Relaxed structures: YbNi2As2

Biaxial strain was applied to YbNi2As2 in the (100) plane. Positive strain is tensile. The atoms and the rest of the lattice relaxed, so that the only stress is the imposed one.

YbNi2As2 (I4/mmm), relaxed in MS-B86bl (VASP):
{"group": "I4/mmm", "cell": {"a": 4.044, "c": 9.72}, "sites": [["As", "4e", 0, 0, 0.3688], ["Ni", "4d", 0, 0.5, 0.25], ["Yb", "2a", 0, 0, 0]]}

YbNi2As2 (I4/mmm), relaxed in HSE06 (our DFT code):
{"group": "I4/mmm", "cell": {"a": 4.056, "c": 9.742}, "sites": [["As", "4e", 0, 0, 0.3699], ["Ni", "4d", 0, 0.5, 0.25], ["Yb", "2a", 0, 0, 0]]}

YbNi2As2 (I4/mmm), -1% biaxial strain in the (100) plane, relaxed in r2SCAN (our DFT code) (doubtful):
{"group": "Immm", "cell": {"a": 3.965, "b": 4.032, "c": 9.804}, "sites": [["As", "4i", 0, 0, 0.371], ["Ni", "4j", 0, 0.5, 0.2519], ["Yb", "2a", 0, 0, 0]]}

YbNi2As2 (I4/mmm), -1% biaxial strain in the (100) plane, relaxed in PBEsol (our DFT code):
{"group": "Immm", "cell": {"a": 3.932, "b": 4.001, "c": 9.741}, "sites": [["As", "4i", 0, 0, 0.3719], ["Ni", "4j", 0, 0.5, 0.2521], ["Yb", "2a", 0, 0, 0]]}

YbNi2As2 (I4/mmm), -1% biaxial strain in the (100) plane, relaxed in MS-B86bl (VASP):
{"group": "Immm", "cell": {"a": 4.004, "b": 4.068, "c": 9.622}, "sites": [["As", "4i", 0, 0, 0.369], ["Ni", "4j", 0, 0.5, 0.2521], ["Yb", "2a", 0, 0, 0]]}

YbNi2As2 (I4/mmm), -1% biaxial strain in the (100) plane, relaxed in HSE06 (our DFT code):
{"group": "Immm", "cell": {"a": 4.015, "b": 4.079, "c": 9.646}, "sites": [["As", "4i", 0, 0, 0.3701], ["Ni", "4j", 0, 0.5, 0.2514], ["Yb", "2a", 0, 0, 0]]}

YbNi2As2 (I4/mmm), +1% biaxial strain in the (100) plane, relaxed in r2SCAN (our DFT code) (doubtful):
{"group": "Immm", "cell": {"a": 3.979, "b": 4.046, "c": 10.003}, "sites": [["As", "4i", 0, 0, 0.3703], ["Ni", "4j", 0, 0.5, 0.2519], ["Yb", "2a", 0, 0, 0]]}

YbNi2As2 (I4/mmm), +1% biaxial strain in the (100) plane, relaxed in PBEsol (our DFT code):
{"group": "Immm", "cell": {"a": 3.943, "b": 4.012, "c": 9.938}, "sites": [["As", "4i", 0, 0, 0.3716], ["Ni", "4j", 0, 0.5, 0.2521], ["Yb", "2a", 0, 0, 0]]}

YbNi2As2 (I4/mmm), +1% biaxial strain in the (100) plane, relaxed in MS-B86bl (VASP):
{"group": "Immm", "cell": {"a": 4.022, "b": 4.085, "c": 9.817}, "sites": [["As", "4i", 0, 0, 0.3684], ["Ni", "4j", 0, 0.5, 0.2515], ["Yb", "2a", 0, 0, 0]]}

YbNi2As2 (I4/mmm), +1% biaxial strain in the (100) plane, relaxed in HSE06 (our DFT code):
{"group": "Immm", "cell": {"a": 4.033, "b": 4.096, "c": 9.84}, "sites": [["As", "4i", 0, 0, 0.3696], ["Ni", "4j", 0, 0.5, 0.2513], ["Yb", "2a", 0, 0, 0]]}

YbNi2As2 (I4/mmm), +2% biaxial strain in the (100) plane, relaxed in r2SCAN (our DFT code) (doubtful):
{"group": "Immm", "cell": {"a": 3.953, "b": 4.086, "c": 10.102}, "sites": [["As", "4i", 0, 0, 0.3699], ["Ni", "4j", 0, 0.5, 0.2538], ["Yb", "2a", 0, 0, 0]]}

YbNi2As2 (I4/mmm), +2% biaxial strain in the (100) plane, relaxed in PBEsol (our DFT code):
{"group": "Immm", "cell": {"a": 3.915, "b": 4.052, "c": 10.036}, "sites": [["As", "4i", 0, 0, 0.3713], ["Ni", "4j", 0, 0.5, 0.2542], ["Yb", "2a", 0, 0, 0]]}

YbNi2As2 (I4/mmm), +2% biaxial strain in the (100) plane, relaxed in MS-B86bl (VASP):
{"group": "Immm", "cell": {"a": 3.994, "b": 4.125, "c": 9.914}, "sites": [["As", "4i", 0, 0, 0.368], ["Ni", "4j", 0, 0.5, 0.254], ["Yb", "2a", 0, 0, 0]]}

YbNi2As2 (I4/mmm), +2% biaxial strain in the (100) plane, relaxed in HSE06 (our DFT code):
{"group": "Immm", "cell": {"a": 4.011, "b": 4.136, "c": 9.938}, "sites": [["As", "4i", 0, 0, 0.369], ["Ni", "4j", 0, 0.5, 0.2526], ["Yb", "2a", 0, 0, 0]]}

YbNi2As2 (I4/mmm), +2% biaxial strain in the (100) plane, other dimensions held, relaxed in r2SCAN (our DFT code) (doubtful):
{"group": "Immm", "cell": {"a": 4.006, "b": 4.086, "c": 10.102}, "sites": [["As", "4i", 0, 0, 0.369], ["Ni", "4j", 0, 0.5, 0.2522], ["Yb", "2a", 0, 0, 0]]}

YbNi2As2 (I4/mmm), +2% biaxial strain in the (100) plane, other dimensions held, relaxed in PBEsol (our DFT code):
{"group": "Immm", "cell": {"a": 3.972, "b": 4.052, "c": 10.036}, "sites": [["As", "4i", 0, 0, 0.3704], ["Ni", "4j", 0, 0.5, 0.2524], ["Yb", "2a", 0, 0, 0]]}

YbNi2As2 (I4/mmm), +2% biaxial strain in the (100) plane, other dimensions held, relaxed in MS-B86bl (VASP):
{"group": "Immm", "cell": {"a": 4.044, "b": 4.125, "c": 9.914}, "sites": [["As", "4i", 0, 0, 0.3672], ["Ni", "4j", 0, 0.5, 0.251], ["Yb", "2a", 0, 0, 0]]}

YbNi2As2 (I4/mmm), +2% biaxial strain in the (100) plane, other dimensions held, relaxed in HSE06 (our DFT code):
{"group": "Immm", "cell": {"a": 4.055, "b": 4.136, "c": 9.938}, "sites": [["As", "4i", 0, 0, 0.3682], ["Ni", "4j", 0, 0.5, 0.2516], ["Yb", "2a", 0, 0, 0]]}
